Relaxed structures: VTaO4

Films of VTaO4 with (100) faces were cut to different thicknesses. Each has the bulk's composition, and bare surfaces. Indices refer to the conventional cell of the ordered crystal (Cmmm). On the tetragonal axes of the simpler crystal in which V and Ta aren't told apart, (100) is of the type {110}. The in-plane lattice was held at the bulk's, and all atoms relaxed.

The (100) surface of VTaO4 (Cmmm), 6.6 Å film, spin-polarized, relaxed in PBE (VASP):
12
Lattice="3.0358 0 0 0 6.7419 0 0 0 18.9344" pbc="T T F"
O 1.518 0 6.425
V 0 0 7.383
O 0 2.079 7.645
O 0 4.663 7.645
Ta 1.518 3.371 8.096
O 1.518 0 9.008
O 1.518 3.371 9.926
Ta 1.518 0 10.839
O 0 1.292 11.289
O 0 5.45 11.289
V 0 3.371 11.551
O 1.518 3.371 12.51

The (100) surface of VTaO4 (Cmmm), 9.9 Å film, spin-polarized, relaxed in PBE (VASP):
18
Lattice="3.0358 0 0 0 6.7419 0 0 0 22.2431" pbc="T T F"
O 1.518 0 6.634
O 0 2.088 7.547
O 0 4.654 7.547
V 0 0 7.613
Ta 1.518 3.371 7.924
O 1.518 0 9.114
O 1.518 3.371 9.76
Ta 1.518 0 11.122
O 0 1.33 11.122
V 0 3.371 11.122
O 0 5.411 11.122
O 1.518 3.371 12.483
O 1.518 0 13.129
Ta 1.518 3.371 14.319
V 0 0 14.63
O 0 2.088 14.696
O 0 4.654 14.696
O 1.518 0 15.609
